Computed properties of Hf4SSeTe6 (Pm)

The starting structure is that of Mo2SeTe3 (P3m1), with half of the Se replaced by S and Mo replaced by Hf in one ordered arrangement.

We optimised the atoms and lattice with plane-wave r2SCAN+D3(BJ) in our DFT code, keeping the symmetry. For comparison we relaxed it with rVV10 (our DFT code) and the machine-learned potential SevenNet-0+D3(BJ).

Computing times, on virtual CPUs of a shared Intel Xeon server
Method | k-points | One run
r2SCAN+D3(BJ) (our DFT code) | 5×8×2 | 2.2 min on 4 CPUs
r2SCAN+D3(BJ) (VASP) | 5×8×2 | not given
rVV10 (our DFT code) | 5×8×2 | 1.8 min on 2 CPUs
r2SCAN+D3(BJ)-ATM (our DFT code) | 5×8×2 | 2 min on 2 CPUs
HSE06+D3(BJ) (our DFT code) | 2×3×1 | 1.9 min on 1 CPU
SevenNet-0+D3(BJ) | n/a | under 1 s on 1 CPU
One run is the wall time to compute the 12-atom cell from scratch, at fixed geometry with those k-points, plus any analysis of its bands, orbitals and charges, which differs between methods. Semilocal runs correct the energies, forces and stresses of HSE06+D3(BJ) (our DFT code) for a coarse k-mesh, and a single run's time leaves them out.

The formation energy's elemental references include the S8 molecule. The density of states is a broadened average over interpolated bands, and can be 20% or more from the value at the Fermi level itself.

data_Hf4SSeTe6
_symmetry_space_group_name_H-M 'Pm'
_symmetry_Int_Tables_number 6
_cell_length_a 6.608
_cell_length_b 3.819
_cell_length_c 13.882
_cell_angle_alpha 90
_cell_angle_beta 90.02
_cell_angle_gamma 90
loop_
_atom_site_label
_atom_site_fract_x
_atom_site_fract_y
_atom_site_fract_z
S1 0.5001 0.5 0.8661
Se1 0.0005 0 0.8778
Te1 0.6658 0 0.1103
Te2 0.6667 0 0.3771
Te3 0.9993 0 0.6305
Te4 0.1669 0.5 0.1106
Te5 0.1663 0.5 0.3772
Te6 0.501 0.5 0.6271
Hf1 0.9999 0 0.2438
Hf2 0.6628 0 0.7685
Hf3 0.5 0.5 0.2441
Hf4 0.1707 0.5 0.767

Property | Method and value
Formation energy (eV/atom) | r2SCAN+D3(BJ) gives −0.990, rVV10 gives −0.778, SevenNet-0+D3(BJ) gives −0.930
Bulk modulus (GPa) | rVV10 gives 34, SevenNet-0+D3(BJ) gives 41
Density of states within 0.4 eV of E_F (states/eV per atom) | rVV10 gives 0.38
Shear modulus (GPa) | rVV10 gives 16, SevenNet-0+D3(BJ) gives 15

At 0 K, SevenNet-0+D3(BJ) finds no imaginary vibration in a supercell of 48 atoms.